Computed properties of Cu2InAlTe2Se2 (P1)

This crystal was built from Cu2InBSe4 (I-4) by replacing 50% of the Se by Te in an ordered pattern, then replacing B by Al.

Method
Structure relaxed by HSE06 in a DFT program. Relaxed separately: r2SCAN and the machine-learned potential PET-OMAD-S.

Computing times, on virtual CPUs of a shared AMD EPYC server
Method | k-points | One run
HSE06 | 3×3×3 | 2.2 min on 1 CPU
r2SCAN | 5×5×6 | 3.2 min on 1 CPU
r2SCAN+D4 | 5×5×6 | 2 min on 6 CPUs
HISS | 3×3×3 | 2.2 min on 1 CPU
PET-OMAD-S | n/a | under 1 s on 1 CPU
One run is the wall time to compute the 8-atom cell from scratch, at fixed geometry with those k-points, plus any analysis of its bands, orbitals and charges, which differs between methods. Semilocal runs correct the energies, forces and stresses of HSE06 and HISS for a coarse k-mesh, and a single run's time leaves them out.

Spin-orbit coupling is left out of the properties listed below, though the crystal holds Te. The HSE06 k-mesh is coarse, which can put its gap about 0.05 eV off.

Structure
The crystal is triclinic (P1). Its primitive cell in POSCAR format:
Cu2InAlTe2Se2
1.0
-2.9354 2.9865 5.9014
3.0059 -2.9625 5.9255
2.9356 2.9628 -5.8893
Al Cu Se Te In
1 2 2 2 1
Direct
0.7261 0.2476 0.4734
0.0005 0.0242 0.0254
0.2742 0.7471 0.5215
0.6308 0.1093 0.0026
0.3712 0.365 0.4729
0.894 0.8935 0.5265
0.1031 0.6332 0.998
0.5002 0.4801 0.9797

Stability
At 0 K, HSE06 finds no imaginary vibration at the zone centre.

Properties
Property | HSE06 | r2SCAN | PET-OMAD-S
Band gap (eV) | 1.47 | 0.78 | n/a
Formation energy (eV/atom) | −0.573 | −0.510 | −0.361
Volume per atom (Å³) | 26.13 | 25.82 | 25.35
Bulk modulus (GPa) | n/a | n/a | 57
Harmonic-mean electron mass (m_e) | n/a | 0.102 | n/a
Harmonic-mean hole mass (m_e) | n/a | 0.27 | n/a

In HSE06 the gap is direct. The hybrid HISS in a DFT program disagrees on the band gap, giving 1.98 eV. PBEsol in a DFT program disagrees on the band gap, giving 0.36 eV.